Relaxed structures: BaPdSiGe2

In BaPdSiGe2, a fraction x of the Si atoms was replaced by Ga. Every composition used one cell of 15 atoms with 3 of these sites, and the atoms and the lattice relaxed.

BaPdSiGe2 (Fmm2), relaxed in r2SCAN (VASP):
{"group": "Fmm2", "cell": {"a": 6.413, "b": 6.42, "c": 10.227}, "sites": [["Ba", "4a", 0, 0, 0.0004], ["Ge", "8b", 0.25, 0.25, 0.254], ["Pd", "4a", 0, 0, 0.6386], ["Si", "4a", 0, 0, 0.3928]]}

BaPdSiGe2 (Fmm2), relaxed in PBEsol (GPAW):
{"group": "Fmm2", "cell": {"a": 6.357, "b": 6.366, "c": 10.149}, "sites": [["Ba", "4a", 0, 0, 0.0007], ["Ge", "8b", 0.25, 0.25, 0.2464], ["Pd", "4a", 0, 0, 0.3617], ["Si", "4a", 0, 0, 0.605]]}

Ba3Pd3GaSi2Ge6 (Fmm2), relaxed in PBEsol (GPAW):
{"group": "Fmm2", "cell": {"a": 6.37, "b": 19.191, "c": 10.219}, "sites": [["Ba", "4a", 0, 0, 0.0036], ["Ba", "8c", 0, 0.168, 0.4967], ["Ga", "4a", 0, 0, 0.3968], ["Ge", "8b", 0.25, 0.25, 0.2526], ["Ge", "16e", 0.2417, 0.087, 0.7522], ["Pd", "4a", 0, 0, 0.6464], ["Pd", "8c", 0, 0.1678, 0.1375], ["Si", "8c", 0, 0.1667, 0.8949]]}

Ba3Pd3Ga2SiGe6 (Fmm2), relaxed in PBEsol (GPAW):
{"group": "Fmm2", "cell": {"a": 6.378, "b": 19.201, "c": 10.329}, "sites": [["Ba", "4a", 0, 0, 0.3277], ["Ba", "8c", 0, 0.1654, 0.8342], ["Ga", "8c", 0, 0.1672, 0.2301], ["Ge", "8b", 0.25, 0.25, 0.0828], ["Ge", "16e", 0.2418, 0.08, 0.5855], ["Pd", "4a", 0, 0, 0.9705], ["Pd", "8c", 0, 0.1651, 0.4776], ["Si", "4a", 0, 0, 0.7296]]}

BaPdGaGe2 (Fmm2), relaxed in r2SCAN (VASP):
{"group": "Fmm2", "cell": {"a": 6.454, "b": 6.459, "c": 10.488}, "sites": [["Ba", "4a", 0, 0, 0.9996], ["Ga", "4a", 0, 0, 0.3944], ["Ge", "8b", 0.25, 0.25, 0.2508], ["Pd", "4a", 0, 0, 0.644]]}

BaPdGaGe2 (Fmm2), relaxed in PBEsol (GPAW):
{"group": "Fmm2", "cell": {"a": 6.402, "b": 6.404, "c": 10.403}, "sites": [["Ba", "4a", 0, 0, 0.9985], ["Ga", "4a", 0, 0, 0.3975], ["Ge", "8b", 0.25, 0.25, 0.2501], ["Pd", "4a", 0, 0, 0.6436]]}
